TaMo2S5Te (P3m1)

TaMo2S5Te was built from WMo2S5Te (P3m1; itself made from MoS2 by substitution) by replacing W by Ta.

The geometry is from rev-vdW-DF2 (VASP, 450 eV cutoff) under symmetry constraints. Single-point runs followed with the hybrid HSE06+D3(BJ) (VASP). Values from vdW-DF2 (VASP) follow a separate relaxation.

Computing times, on virtual CPUs of a shared AMD EPYC server
Method | k-points | One run
rev-vdW-DF2 (VASP) | 11×11×2 | 2.3 min on 1 CPU
vdW-DF2 (VASP) | 11×11×2 | 5 min on 1 CPU
r2SCAN+D3(BJ) (VASP) | 11×11×2 | 3.8 min on 2 CPUs
HSE06+D3(BJ) (VASP) | 10×10×2 | 17 min on 16 CPUs
One run is the wall time to compute the 9-atom cell from scratch, at fixed geometry with those k-points, plus any analysis of its bands, orbitals and charges, which differs between methods. HSE06+D3(BJ) (VASP) takes its exact exchange from every second k-point along each axis.

The formation energy's elemental references include the S8 molecule. HSE06+D3(BJ) tends to make a metal's bands too wide and its moments too large, so a GGA is often nearer to measurement. vdW-DF2 is the second nonlocal van der Waals functional, made for molecules. The density of states is a broadened average over interpolated bands, and can be 20% or more from the value at the Fermi level itself.

The crystal is trigonal (P3m1). Its primitive cell in JSON:
{"lattice_angstrom": [[3.2822, 0.0, 0.0], [-1.6411, 2.8425, 0.0], [0.0, 0.0, 18.5841]], "species": ["S", "S", "S", "S", "S", "Mo", "Mo", "Te", "Ta"], "fractional": [[0.0, 0.0, 0.7627], [0.6667, 0.3333, 0.9169], [0.6667, 0.3333, 0.0868], [0.3333, 0.6667, 0.2417], [0.3333, 0.6667, 0.4066], [0.6667, 0.3333, 0.3243], [0.3333, 0.6667, 0.6829], [0.0, 0.0, 0.5781], [0.0, 0.0, 0.0019]]}

At 0 K, rev-vdW-DF2 finds no imaginary vibration at the zone centre.

Formation energy (eV/atom): rev-vdW-DF2 gives −0.927, vdW-DF2 gives −0.835
Volume per atom (Å³): rev-vdW-DF2 gives 19.26, vdW-DF2 gives 21.84
Bulk modulus (GPa): rev-vdW-DF2 gives 55
Density of states at E_F (states/eV per atom): rev-vdW-DF2 gives 0.29, HSE06+D3(BJ) gives 0.20, vdW-DF2 gives 0.36

It has no band gap in rev-vdW-DF2, and the states at the Fermi level are mainly Ta d and S p. It has none in HSE06+D3(BJ) either.